Computed properties of HfCoAs (F-43m)

This crystal was built from HfCoSb (F-43m) by replacing Sb by As.

Method
Structure relaxed by PBEsol in the program VASP. Also run on that structure: r2SCAN (GPAW). Relaxed separately: the machine-learned potential SevenNet-l3i5.

Computing times, on virtual CPUs of a shared Intel Xeon server
Method | k-points | One run
PBEsol (VASP) | 10×10×10 | not given
r2SCAN (GPAW) | 10×10×10 | 60 s on 2 CPUs
SevenNet-l3i5 | n/a | under 1 s on 1 CPU
One run is the wall time to compute the 3-atom cell from scratch, at fixed geometry with those k-points, plus any analysis of its bands, orbitals and charges, which differs between methods.

A machine-learned potential finds that this structure, once disturbed, distorts and gains at least 251 meV per atom. The properties listed below are for a state with no moment on Co. The Fermi velocity is from interpolated bands, which at times puts it 10 to 20% too low. The density of states is a broadened average over interpolated bands, and can be 20% or more from the value at the Fermi level itself.

Properties
Property | Method and value
Formation energy (eV/atom) | PBEsol gives −0.249, SevenNet-l3i5 gives −0.356
Volume per atom (Å³) | PBEsol gives 16.67, SevenNet-l3i5 gives 17.68
Density of states at E_F (states/eV per atom) | PBEsol gives 1.09, r2SCAN gives 0.98
Highest phonon at Γ (cm⁻¹) | PBEsol gives 251, SevenNet-l3i5 gives 219
Mean Fermi velocity (10⁵ m/s) | PBEsol gives 1.3, r2SCAN gives 1.3

It has no band gap in PBEsol, and the states at the Fermi level are mainly Co d and Hf d.

Stability
At 0 K, PBEsol finds it unstable, with imaginary vibration at the zone centre (down to 69i cm⁻¹).

Structure
The crystal is cubic (F-43m). Its primitive cell in JSON:
{"lattice_angstrom": [[0.0, 2.9241, 2.9241], [2.9241, 0.0, 2.9241], [2.9241, 2.9241, 0.0]], "species": ["Co", "As", "Hf"], "fractional": [[0.0, 0.0, 0.0], [0.25, 0.25, 0.25], [0.5, 0.5, 0.5]]}